Relaxed structures: Ti2MoNi

In Ti2MoNi, a fraction x of the Ni atoms was replaced by Rh. Every composition used one cell of 16 atoms with 4 of these sites, and the atoms and the lattice relaxed.

Ti8Mo4Ni3Rh (Pm-3m), relaxed in PBEsol (VASP):
{"group": "Pm-3m", "cell": {"a": 6.102}, "sites": [["Mo", "1a", 0, 0, 0], ["Mo", "3c", 0, 0.5, 0.5], ["Ni", "3d", 0, 0, 0.5], ["Rh", "1b", 0.5, 0.5, 0.5], ["Ti", "8g", 0.2495, 0.2495, 0.2495]]}

Ti4Mo2NiRh (P4/mmm), relaxed in r2SCAN (VASP):
{"group": "P4/mmm", "cell": {"a": 4.368, "c": 6.175}, "sites": [["Mo", "1a", 0, 0, 0], ["Mo", "1d", 0.5, 0.5, 0.5], ["Ni", "1c", 0.5, 0.5, 0], ["Rh", "1b", 0, 0, 0.5], ["Ti", "4i", 0, 0.5, 0.2495]]}

Ti4Mo2NiRh (P4/mmm), relaxed in PBEsol (VASP):
{"group": "P4/mmm", "cell": {"a": 4.331, "c": 6.119}, "sites": [["Mo", "1a", 0, 0, 0], ["Mo", "1d", 0.5, 0.5, 0.5], ["Ni", "1c", 0.5, 0.5, 0], ["Rh", "1b", 0, 0, 0.5], ["Ti", "4i", 0, 0.5, 0.2494]]}

Ti8Mo4NiRh3 (Pm-3m), relaxed in PBEsol (VASP):
{"group": "Pm-3m", "cell": {"a": 6.143}, "sites": [["Mo", "1a", 0, 0, 0], ["Mo", "3c", 0, 0.5, 0.5], ["Ni", "1b", 0.5, 0.5, 0.5], ["Rh", "3d", 0, 0, 0.5], ["Ti", "8g", 0.2502, 0.2502, 0.2502]]}
